Monoclinic Zr2SbSi3 from first principles

This crystal was derived from Zr2GeSi3 (C2/m; itself made from ZrSi2 by substitution) by replacing Ge by Sb.

How was it computed?
Quantum ESPRESSO relaxed the cell in PBE, with GBRV 1.5 ultrasoft PBE pseudopotentials, cutoffs of 50 Ry for the orbitals and 400 Ry for the density, and Gaussian smearing of 0.1 eV. A copy was also relaxed with the machine-learned potential PET-OMat-S.

Computing times, on virtual CPUs of a shared server
Method | k-points | One run
PBE (Quantum ESPRESSO) | 8×4×8 | 3.5 min on 16 CPUs
PET-OMat-S | n/a | under 1 s on 1 CPU
One run is the wall time to compute the 12-atom cell from scratch, at fixed geometry with those k-points, plus any analysis of its bands, orbitals and charges, which differs between methods.

The density of states is a broadened average over interpolated bands, and can be 20% or more from the value at the Fermi level itself.

Where are the atoms?
The crystal is monoclinic (C2/m). Its primitive cell in extended XYZ format, in Å:
12
Lattice="0 3.8619 0 -0.0555 0 7.7101 7.5008 -1.931 -0.0554" pbc="T T T"
Si 0.749 1.931 0.97
Si 6.696 0 6.684
Si 3.66 1.931 6.9
Si 3.786 0 0.755
Si 0.731 1.931 4.834
Si 6.714 0 2.82
Sb 3.72 1.931 2.695
Sb 3.725 0 4.96
Zr 1.476 0 6.816
Zr 5.969 1.931 0.839
Zr 1.447 0 2.88
Zr 5.998 1.931 4.775

What does the calculation predict?
Property | Method and value
Formation energy (eV/atom) | PBE gives −0.524, PET-OMat-S gives −0.539
Volume per atom (Å³) | PBE gives 18.61, PET-OMat-S gives 18.55
Bulk modulus (GPa) | PET-OMat-S gives 108
Density of states within 0.4 eV of E_F (states/eV per atom) | PBE gives 0.43

It has no band gap in PBE.

What is known of its stability?
At 0 K, PET-OMat-S finds no imaginary vibration in a supercell of 24 atoms.